Relaxed structures: Sc2PdAg

In Sc2PdAg, every Sc atom was replaced by Ti, Y or Hf. Each began in the structure of Sc2PdAg, and the atoms and the lattice relaxed within its symmetry.

Sc2PdAg (Fm-3m), relaxed in BEEF-vdW (VASP):
{"group": "Fm-3m", "cell": {"a": 6.782}, "sites": [["Ag", "4b", 0, 0, 0.5], ["Pd", "4a", 0, 0, 0], ["Sc", "8c", 0.25, 0.25, 0.25]]}

Sc2PdAg (Fm-3m), relaxed in r2SCAN+rVV10 (our DFT code):
{"group": "Fm-3m", "cell": {"a": 6.678}, "sites": [["Ag", "4b", 0, 0, 0.5], ["Pd", "4a", 0, 0, 0], ["Sc", "8c", 0.25, 0.25, 0.25]]}

Ti2PdAg (Fm-3m), spin-polarized, unstable to distortion according to a learned potential, relaxed in BEEF-vdW (VASP):
{"group": "Fm-3m", "cell": {"a": 6.499}, "sites": [["Ag", "4b", 0, 0, 0.5], ["Pd", "4a", 0, 0, 0], ["Ti", "8c", 0.25, 0.25, 0.25]]}

Ti2PdAg (Fm-3m), spin-polarized, unstable to distortion according to a learned potential, relaxed in r2SCAN+rVV10 (our DFT code):
{"group": "Fm-3m", "cell": {"a": 6.408}, "sites": [["Ag", "4b", 0, 0, 0.5], ["Pd", "4a", 0, 0, 0], ["Ti", "8c", 0.25, 0.25, 0.25]]}

Ti2PdAg (Fm-3m), spin-polarized, unstable to distortion according to a learned potential, relaxed in HSEsol (our DFT code):
{"group": "Fm-3m", "cell": {"a": 6.39}, "sites": [["Ag", "4b", 0, 0, 0.5], ["Pd", "4a", 0, 0, 0], ["Ti", "8c", 0.25, 0.25, 0.25]]}

Ti2PdAg (Fm-3m), spin-polarized, unstable to distortion according to a learned potential, relaxed in HSE06 (our DFT code):
{"group": "Fm-3m", "cell": {"a": 6.463}, "sites": [["Ag", "4b", 0, 0, 0.5], ["Pd", "4a", 0, 0, 0], ["Ti", "8c", 0.25, 0.25, 0.25]]}

Y2PdAg (Fm-3m), relaxed in BEEF-vdW (VASP):
{"group": "Fm-3m", "cell": {"a": 7.188}, "sites": [["Ag", "4b", 0, 0, 0.5], ["Pd", "4a", 0, 0, 0], ["Y", "8c", 0.25, 0.25, 0.25]]}

Hf2PdAg (Fm-3m), unstable to distortion according to a learned potential, relaxed in BEEF-vdW (VASP):
{"group": "Fm-3m", "cell": {"a": 6.755}, "sites": [["Ag", "4b", 0, 0, 0.5], ["Hf", "8c", 0.25, 0.25, 0.25], ["Pd", "4a", 0, 0, 0]]}

Hf2PdAg (Fm-3m), unstable to distortion according to a learned potential, relaxed in r2SCAN+rVV10 (our DFT code):
{"group": "Fm-3m", "cell": {"a": 6.672}, "sites": [["Ag", "4b", 0, 0, 0.5], ["Hf", "8c", 0.25, 0.25, 0.25], ["Pd", "4a", 0, 0, 0]]}

Hf2PdAg (Fm-3m), unstable to distortion according to a learned potential, relaxed in HSEsol (our DFT code):
{"group": "Fm-3m", "cell": {"a": 6.666}, "sites": [["Ag", "4b", 0, 0, 0.5], ["Hf", "8c", 0.25, 0.25, 0.25], ["Pd", "4a", 0, 0, 0]]}

Hf2PdAg (Fm-3m), unstable to distortion according to a learned potential, relaxed in HSE06 (our DFT code):
{"group": "Fm-3m", "cell": {"a": 6.729}, "sites": [["Ag", "4b", 0, 0, 0.5], ["Hf", "8c", 0.25, 0.25, 0.25], ["Pd", "4a", 0, 0, 0]]}

Ti2PdAg (Fm-3m), held on the lattice of Sc2PdAg, spin-polarized, relaxed in BEEF-vdW (VASP):
{"group": "Fm-3m", "cell": {"a": 6.782}, "sites": [["Ag", "4b", 0, 0, 0.5], ["Pd", "4a", 0, 0, 0], ["Ti", "8c", 0.25, 0.25, 0.25]]}

Ti2PdAg (Fm-3m), held on the lattice of Sc2PdAg, spin-polarized, relaxed in r2SCAN+rVV10 (our DFT code):
{"group": "Fm-3m", "cell": {"a": 6.678}, "sites": [["Ag", "4b", 0, 0, 0.5], ["Pd", "4a", 0, 0, 0], ["Ti", "8c", 0.25, 0.25, 0.25]]}

Ti2PdAg (Fm-3m), held on the lattice of Sc2PdAg, spin-polarized, relaxed in HSEsol (our DFT code):
{"group": "Fm-3m", "cell": {"a": 6.657}, "sites": [["Ag", "4b", 0, 0, 0.5], ["Pd", "4a", 0, 0, 0], ["Ti", "8c", 0.25, 0.25, 0.25]]}

Ti2PdAg (Fm-3m), held on the lattice of Sc2PdAg, spin-polarized, relaxed in HSE06 (our DFT code):
{"group": "Fm-3m", "cell": {"a": 6.727}, "sites": [["Ag", "4b", 0, 0, 0.5], ["Pd", "4a", 0, 0, 0], ["Ti", "8c", 0.25, 0.25, 0.25]]}
